Relaxed structures: HfZrTiN3

The amount of C in HfZrTiN3 was varied, by putting it in place of one N atom (site 1 of 3) in cells of 30 and 12 atoms. In each cell the atoms and the lattice relaxed.

C substituting for N (site 1 of 3) in HfZrTiN3 (Imm2), 6.67% C, relaxed in PBEsol (Quantum ESPRESSO):
30
Lattice="-4.7098 -2.2209 -4.708 -4.7098 -2.2209 4.708 -6.2853 4.4535 0" pbc="T T T"
N -7.862 0.012 -4.681
Ti -6.304 -0.008 -3.151
N -6.28 -2.22 -3.09
Ti -9.423 0.007 -3.131
N -9.423 2.222 -3.1
Hf -7.858 -2.229 -1.584
Hf -4.703 -2.21 -1.584
N -11 0.023 -1.635
N -7.846 -0.009 -1.635
N -4.724 0.005 -1.64
Hf -7.842 2.225 -1.582
N -9.419 -2.21 0.026
N -6.28 -2.22 0.004
Zr -12.557 0.013 0.029
Zr -9.423 0.007 0.01
Zr -6.289 0.001 0.029
Zr -3.124 0 0.003
Zr -0.017 0.003 0.003
N -9.427 2.224 0.026
N -6.274 2.223 0.027
Ti -7.805 -2.223 1.594
Ti -4.756 -2.217 1.594
N -10.985 0.001 1.604
N -7.862 0.013 1.604
N -4.713 0.012 1.608
Ti -7.832 2.243 1.557
C -6.28 -2.22 3.067
Hf -9.423 0.007 3.126
Hf -6.294 0.01 3.126
N -9.412 2.229 3.068

C substituting for N (site 1 of 3) in HfZrTiN3 (Imm2), 16.7% C, relaxed in PBEsol (Quantum ESPRESSO):
12
Lattice="-1.5712 -2.2338 -4.7142 1.5712 2.2338 -4.7142 3.147 -4.4707 0" pbc="T T T"
Ti 1.607 -2.235 -7.825
N 0.001 -2.235 -6.359
C 3.146 -2.236 -6.357
Hf 3.142 -4.467 -6.3
N 1.575 -4.47 -4.686
Zr 1.582 -2.231 -4.717
Zr 4.71 -2.242 -4.717
N 1.572 -0.001 -4.695
Ti 3.114 -4.471 -3.111
N 0.001 -2.235 -3.101
N 3.146 -2.236 -3.116
Hf 1.579 -2.239 -1.586
